Crystal record: CrAu6In (P4/mmm)

The starting structure is a calculated one from the Alexandria database (agm003774798).

VASP relaxed the cell in r2SCAN, with PBE PAW potentials (Cr, In_d, Au), a 450 eV cutoff, Gaussian smearing of 0.1 eV. That geometry also served for WC (GPAW). A copy was also relaxed with PBEsol (VASP).

Computing times, on virtual CPUs of a shared Intel Xeon server
Method | k-points | One run
r2SCAN (VASP) | 9×9×5 | not given
r2SCAN (GPAW) | 9×9×5 | 4.9 min on 8 CPUs
PBEsol (VASP) | 9×9×5 | not given
WC (GPAW) | 9×9×5 | 2.6 min on 6 CPUs
rSCAN (VASP) | 9×9×5 | not given
r2SCAN-L (VASP) | 9×9×5 | not given
One run is the wall time to compute the 8-atom cell from scratch, at fixed geometry with those k-points, plus any analysis of its bands, orbitals and charges, which differs between methods.

The density of states is a broadened average over interpolated bands, and can be 20% or more from the value at the Fermi level itself. The spins were started parallel.

data_CrAu6In
_symmetry_space_group_name_H-M 'P4/mmm'
_symmetry_Int_Tables_number 123
_cell_length_a 4.157
_cell_length_b 4.157
_cell_length_c 8.241
_cell_angle_alpha 90
_cell_angle_beta 90
_cell_angle_gamma 90
loop_
_atom_site_label
_atom_site_fract_x
_atom_site_fract_y
_atom_site_fract_z
Cr1 0 0 0
In1 0 0 0.5
Au1 0.5 0.5 0
Au2 0.5 0.5 0.5
Au3 0 0.5 0.2421

Formation energy (eV/atom): r2SCAN gives −0.090, PBEsol gives −0.003
Spin moment per atom (μB): r2SCAN gives 0.55, PBEsol gives 0.52, WC gives 0.52
Volume per atom (Å³): r2SCAN gives 17.80, PBEsol gives 17.19
Density of states within 0.4 eV of E_F (states/eV per atom): r2SCAN gives 0.37, PBEsol gives 0.43, WC gives 0.43

It has no band gap in r2SCAN, and the states at the Fermi level are mainly Au d and Cr d.

In r2SCAN an antiparallel order lies 42 meV per Cr atom lower.